Relaxed structures: ZnPt

The outermost plane of Pt on both faces of a (001) film of ZnPt was replaced by Al, Cd or Hg. The film has 12 atoms in its cell. They relaxed, at the in-plane lattice that an earlier step gave it.

A (001) film of ZnPt, about 7 Å thick, relaxed in PBEsol (GPAW):
12
Lattice="4.8506 0 0 0 4.8506 0 0 0 18.8515" pbc="T T F"
Zn 3.27 1.806 6.603
Pt 4.226 4.206 6.713
Zn 1.796 4.043 7.28
Pt 0.835 1.661 7.482
Pt 3.093 0.688 8.986
Zn 4.167 3.104 8.992
Zn 0.684 0.679 9.86
Pt 1.758 3.113 9.865
Pt 4.016 4.086 11.369
Zn 3.055 1.618 11.572
Pt 0.625 1.781 12.139
Zn 1.581 4.232 12.249

A (001) film of ZnPt, about 7 Å thick, relaxed in PBE (SIESTA):
12
Lattice="4.8506 0 0 0 4.8506 0 0 0 18.8515" pbc="T T F"
Zn 3.195 1.789 6.465
Pt 4.186 4.195 6.57
Zn 1.761 4.008 7.301
Pt 0.769 1.623 7.434
Pt 3.089 0.726 8.944
Zn 4.171 3.167 8.933
Zn 0.679 0.742 9.918
Pt 1.761 3.152 9.908
Pt 4.081 4.048 11.418
Zn 3.09 1.583 11.55
Pt 0.665 1.77 12.282
Zn 1.656 4.214 12.386

A (001) film of ZnPt, about 7 Å thick, with Al for the outermost Pt, relaxed in PBEsol (GPAW):
12
Lattice="4.8506 0 0 0 4.8506 0 0 0 18.6447" pbc="T T F"
Zn 2.955 1.892 6.572
Al 4.319 4.271 6.83
Zn 1.836 4.09 7.108
Pt 0.539 1.775 7.216
Pt 3.176 0.54 8.833
Zn 4.082 2.94 9.155
Zn 0.769 0.515 9.49
Pt 1.675 2.965 9.812
Pt 4.311 4.2 11.429
Zn 3.015 1.665 11.537
Al 0.532 1.846 11.815
Zn 1.896 4.317 12.072

A (001) film of ZnPt, about 7 Å thick, with Al for the outermost Pt, relaxed in PBE (SIESTA):
12
Lattice="4.8506 0 0 0 4.8506 0 0 0 18.6447" pbc="T T F"
Zn 2.817 1.835 6.316
Al 4.195 4.241 6.573
Pt 0.409 1.72 7.068
Zn 1.693 3.964 7.342
Pt 3.128 0.659 8.695
Zn 4.134 3.089 9.085
Zn 0.717 0.664 9.56
Pt 1.723 3.084 9.95
Zn 3.157 1.539 11.303
Pt 4.441 4.145 11.576
Al 0.656 1.816 12.072
Zn 2.034 4.26 12.328

A (001) film of ZnPt, about 7 Å thick, with Cd for the outermost Pt, relaxed in PBEsol (GPAW):
12
Lattice="4.8506 0 0 0 4.8506 0 0 0 18.6447" pbc="T T F"
Cd 4.384 4.223 6.271
Zn 3.128 1.839 6.573
Pt 0.728 1.688 7.287
Zn 1.882 4.031 7.286
Pt 3.157 0.66 8.88
Zn 4.124 3.068 8.992
Zn 0.726 0.642 9.653
Pt 1.693 3.085 9.765
Zn 2.969 1.606 11.359
Pt 4.122 4.114 11.358
Zn 1.722 4.264 12.072
Cd 0.467 1.797 12.374

A (001) film of ZnPt, about 7 Å thick, with Cd for the outermost Pt, relaxed in PBE (SIESTA):
12
Lattice="4.8506 0 0 0 4.8506 0 0 0 18.6447" pbc="T T F"
Cd 4.328 4.154 5.979
Zn 2.972 1.772 6.376
Pt 0.585 1.658 7.177
Zn 1.773 3.993 7.356
Pt 3.123 0.749 8.771
Zn 4.159 3.183 8.936
Zn 0.692 0.758 9.709
Pt 1.728 3.174 9.874
Zn 3.077 1.567 11.289
Pt 4.266 4.083 11.468
Zn 1.878 4.197 12.269
Cd 0.522 1.729 12.666

A (001) film of ZnPt, about 7 Å thick, with Hg for the outermost Pt, relaxed in PBEsol (GPAW):
12
Lattice="4.8506 0 0 0 4.8506 0 0 0 18.6447" pbc="T T F"
Hg 4.376 4.208 6.163
Zn 3.201 1.817 6.573
Zn 1.892 4.056 7.242
Pt 0.801 1.662 7.328
Pt 3.135 0.682 8.925
Zn 4.151 3.084 8.945
Zn 0.7 0.659 9.699
Pt 1.716 3.107 9.72
Pt 4.05 4.087 11.317
Zn 2.959 1.631 11.403
Zn 1.65 4.242 12.071
Hg 0.474 1.783 12.482

A (001) film of ZnPt, about 7 Å thick, with Hg for the outermost Pt, relaxed in PBE (SIESTA):
12
Lattice="4.8506 0 0 0 4.8506 0 0 0 18.6447" pbc="T T F"
Hg 4.316 4.15 5.99
Zn 3.091 1.758 6.412
Pt 0.7 1.65 7.249
Zn 1.828 4.03 7.265
Pt 3.119 0.744 8.845
Zn 4.17 3.177 8.891
Zn 0.68 0.752 9.753
Pt 1.732 3.169 9.8
Zn 3.023 1.604 11.38
Pt 4.151 4.075 11.395
Zn 1.759 4.183 12.233
Hg 0.534 1.725 12.655
